Relaxed structures: Bi2O3

In Bi2O3, every O atom was replaced by S or Se. Each began in the structure of Bi2O3, and the atoms and the lattice relaxed within its symmetry.

Bi2O3 (P31c), relaxed in r2SCAN (VASP):
{"group": "P31c", "cell": {"a": 7.794, "c": 6.079}, "sites": [["Bi", "2b", "1/3", "2/3", 0.0023], ["Bi", "6c", 0.1452, 0.8024, 0.5064], ["O", "6c", 0.0794, 0.5852, 0.2038], ["O", "6c", 0.1168, 0.25, 0.8868]]}

Bi2S3 (P31c), relaxed in r2SCAN (VASP):
{"group": "P31c", "cell": {"a": 9.3, "c": 7.134}, "sites": [["Bi", "2b", "1/3", "2/3", 0.0037], ["Bi", "6c", 0.1232, 0.7773, 0.5077], ["S", "6c", 0.065, 0.5478, 0.2076], ["S", "6c", 0.118, 0.2712, 0.8811]]}

Bi2Se3 (P31c), relaxed in r2SCAN (VASP):
{"group": "P31c", "cell": {"a": 9.763, "c": 7.468}, "sites": [["Bi", "2b", "1/3", "2/3", 0.0041], ["Bi", "6c", 0.1137, 0.7703, 0.5089], ["Se", "6c", 0.0641, 0.5448, 0.2086], ["Se", "6c", 0.1152, 0.2772, 0.8788]]}

Bi2Se3 (P31c), relaxed in PBEsol (VASP):
{"group": "P31c", "cell": {"a": 9.471, "c": 7.356}, "sites": [["Bi", "2b", "1/3", "2/3", 0.9939], ["Bi", "6c", 0.1303, 0.7743, 0.5056], ["Se", "6c", 0.0587, 0.5316, 0.2123], ["Se", "6c", 0.1206, 0.2821, 0.8818]]}
